Ti4MgSiC2 (P-6m2)

Ti4MgSiC2 was built from Ti4InSiC2 (P-6m2) by replacing In by Mg.

How was it computed?
The geometry is from r2SCAN (our DFT code, 500 eV cutoff) under symmetry constraints. Values from the hybrid HSE06 (our DFT code), PBEsol (our DFT code) and the machine-learned potential PET-OMAD-S follow a separate relaxation.

Computing times, on virtual CPUs of a shared AMD EPYC server
Method | k-points | One run
r2SCAN (our DFT code) | 14×14×3 | 42 s on 1 CPU
PBEsol (our DFT code) | 14×14×3 | 23 s on 1 CPU
MS1 (VASP) | 14×14×3 | not given
r2SCAN+SOC (our DFT code) | 14×14×3 | 86 s on 1 CPU
HSE06 (our DFT code) | 11×11×3 | 49 s on 4 CPUs
PET-OMAD-S | n/a | under 1 s on 1 CPU
One run is the wall time to compute the 8-atom cell from scratch, at fixed geometry with those k-points, plus any analysis of its bands, orbitals and charges, which differs between methods.

The formation energy's elemental references include diamond-cubic C. HSE06 tends to make a metal's bands too wide and its moments too large, so a GGA is often nearer to measurement. The density of states is a broadened average over interpolated bands, and can be 20% or more from the value at the Fermi level itself.

Where are the atoms?
The crystal is hexagonal (P-6m2). Its primitive cell in extended XYZ format, in Å:
8
Lattice="3.0716 0 0 -1.5358 2.6601 0 0 0 13.8433" pbc="T T T"
C 1.536 0.887 3.712
C 1.536 0.887 10.131
Si 0 1.773 6.922
Ti 0 0 4.893
Ti 0 0 8.95
Ti 0 1.773 2.599
Ti 0 1.773 11.244
Mg 0 0 0

What is known of its stability?
At 0 K, PBEsol finds no imaginary vibration at the zone centre.

What does the calculation predict?
Property | r2SCAN | HSE06 | PBEsol | PET-OMAD-S
Formation energy (eV/atom) | −0.733 | −0.747 | −0.701 | −0.707
Volume per atom (Å³) | 14.14 | 13.95 | 13.84 | 13.76
Bulk modulus (GPa) | 128 | 134 | 129 | 115
Density of states at E_F (states/eV per atom) | 0.47 | 0.32 | 0.55 | n/a
Shear modulus (GPa) | 80 | 90 | 69 | 73
Debye temperature from elasticity (K) | 616 | 652 | 572 | 584
Highest phonon at Γ (cm⁻¹) | n/a | 652 | 649 | 661

It has no band gap in r2SCAN, and the states at the Fermi level are mainly Ti d. It has none in HSE06 either.